Cubic RbAgCu2H4 from first principles

RbAgCu2H4 was modelled from KCuH2 (I-42d) by replacing 50% of the K by Rb in an ordered pattern, then replacing K by Ag.

Method
Structure relaxed by HSE06 in the program VASP. Also run on that structure: RPA@r2SCAN (VASP). Relaxed separately: r2SCAN (VASP) and the machine-learned potential PET-OMat-S.

Computing times, on virtual CPUs of a shared Intel Xeon server
Method | k-points | One run
HSE06 (VASP) | 3×3×3 | not given
r2SCAN (VASP) | 9×9×9 | not given
SCAN (GPAW) | 9×9×9 | 89 s on 4 CPUs
r2SCAN-L (VASP) | 9×9×9 | not given
RPA@r2SCAN (VASP) | n/a | not given
PET-OMat-S | n/a | under 1 s on 1 CPU
One run is the wall time to compute the 8-atom cell from scratch, at fixed geometry with those k-points, plus any analysis of its bands, orbitals and charges, which differs between methods. Semilocal runs correct the energies, forces and stresses of HSE06 (VASP) for a coarse k-mesh, and a single run's time leaves them out. The RPA's time for a cell covers about twenty starts of its program, on the primitive cell and several k-meshes, which count as one run.

A machine-learned potential finds that this structure, once disturbed, distorts and gains at least 123 meV per atom. The RPA's numerical error is about 5 meV per atom in a crystal with a clear gap and 15 in one without, or at times three times that, so it doesn't resolve smaller differences. The HSE06 k-mesh is coarse, which can put its gap about 0.05 eV off.

Structure
The crystal is cubic (F-43m). Its primitive cell in extended XYZ format, in Å:
8
Lattice="-2.6637 2.6637 3.767 2.6637 -2.6637 3.767 2.6637 2.6637 -3.767" pbc="T T T"
H 2.664 1.335 0.939
H 1.335 2.664 -0.939
H 0 1.328 4.706
H 1.328 0 2.828
Rb 0 0 0
Ag 0 2.664 1.884
Cu 0 0 3.767
Cu 2.664 0 1.884

Properties
Property | Method and value
Band gap (eV) | HSE06 gives 0.79, r2SCAN gives 0.17
Formation energy (eV/atom) | HSE06 gives 0.208, r2SCAN gives 0.197, RPA@r2SCAN gives 0.268, PET-OMat-S gives 0.203
Volume per atom (Å³) | HSE06 gives 13.36, r2SCAN gives 12.98, PET-OMat-S gives 13.17

In HSE06 the valence edge is mainly Cu d and H s.

Stability
At 0 K, PET-OMat-S finds it unstable, with imaginary vibration at the zone centre (down to 191i cm⁻¹). In HSE06 it is unstable against its elements.